Magnetic moments of BaCr2V2O8 (P1)

The starting structure is that of BaNi2V2O8 (R-3), with Ni replaced by Cr.

Method
VASP relaxed the atoms and the lattice in PBE+U, with PBE PAW potentials (O, V_pv, Cr_pv, Ba_sv_GW), a 520 eV cutoff, Gaussian smearing of 0.05 eV, U = 3.25 eV on V d, U = 3.7 eV on Cr d and 5×5×5 k-points along the computed cell's own vectors. r2SCAN was run once at that geometry, with no U, from the same starting spins. Its potential for Cr has the 3p shell in the core. The spins are collinear and spin–orbit coupling is left out, so no moment has an orbital part. An atom's moment is the part within a sphere round it, so the atoms' moments needn't add up to the cell's. In a test, such moments on V to Ni lay typically 0.2 to 0.4 μB from measured ordered moments. In a test, a search of spin orders like the one below ended with antiparallel spins for three in four known antiferromagnets, and with parallel ones for seven in eight ferromagnets.

Computing times, on virtual CPUs of a shared Intel Xeon server
Method | k-points | Work | Runs | Total CPU time
PBE+U (VASP) | 5×5×5 | 1 cell of 13 atoms, relaxed | 22 | 11 h
r2SCAN (VASP) | 5×5×5 | 1 cell of 13 atoms, fixed geometry | 1 | 70 min
A total includes any relaxation, mostly from another method's geometry, and further runs for band edges, spin states, other properties or references, whose cells and meshes can differ.

The PBE+U formation energy is against the pure elements, each relaxed by the same method but with no U on V or Cr. It includes the fitted corrections of Wang et al. (2021) that the Materials Project uses: −0.687 eV for each O, −1.700 eV for each V and −1.999 eV for each Cr. In a test on known compounds, such values lay typically 0.05 eV per atom from measured enthalpies, and over 0.18 in one case of ten. It doesn't show whether the crystal is stable against other compounds.

Results
Net spin moment of the 13-atom cell: PBE+U gives 8.00 μB, r2SCAN gives 7.99 μB
Formation energy: PBE+U gives −2.554 eV/atom
Volume: PBE+U gives 13.66 Å³ per atom

In PBE+U the state given has parallel spins, and a gap at the computed k-points. Its spins started with sizes of 3 μB on V and 4 μB on Cr. The crystal was first relaxed from a start with parallel spins, and two other patterns of signs were then tried at that geometry. The first state was taken further. The nearest other had antiparallel spins that cancel, and lay 117 meV per atom of Cr or V above it. An order that wasn't tried may lie lower. While the symmetry was kept, the lowest of these states had partly filled d levels and no gap. So it was relaxed again with no symmetry, which lets the d orbitals fill otherwise. That lowered it by 36 meV per atom, and gave the structure and values here. The orders weren't compared again. Any distortions of under 0.02 Å were then averaged out. The crystal started in the space group R-3 and ended in P1. That change may belong to this one state at 0 K, and need not be seen in a sample.

Structure
The crystal is triclinic, P1 (No. 1), with a = 5.114 Å, b = 5.123 Å, c = 8.355 Å, α = 107.8°, β = 90.1°, γ = 119.9°. These and the sites are of the conventional cell, and the computed one has 13 atoms.

Element | Site | Position | Spin moment in PBE+U (μB) | Spin moment in r2SCAN (μB)
O | 1a | 0.6263, 0.2603, 0.9414 | −0.05 | −0.04
O | 1a | 0.3328, 0.6790, 0.0621 | −0.05 | −0.04
O | 1a | 0.5593, 0.4495, 0.6475 | −0.04 | −0.03
O | 1a | 0.2024, 0.7556, 0.6443 | −0.05 | −0.04
O | 1a | 0.8926, 0.0874, 0.6468 | −0.04 | −0.04
O | 1a | 0.4458, 0.5565, 0.3581 | −0.05 | −0.04
O | 1a | 0.8062, 0.2469, 0.3556 | −0.04 | −0.03
O | 1a | 0.1123, 0.9130, 0.3577 | −0.04 | −0.04
V | 1a | 0.5797, 0.1537, 0.7240 | 1.03 | 0.99
V | 1a | 0.4334, 0.8593, 0.2795 | 1.03 | 0.99
Cr | 1a | 0.1758, 0.3444, 0.5075 | 3.02 | 3.01
Cr | 1a | 0.8385, 0.6705, 0.4959 | 3.02 | 3.01
Ba | 1a | 0.0102, 0.0187, 0.0021 | 0.00 | 0.00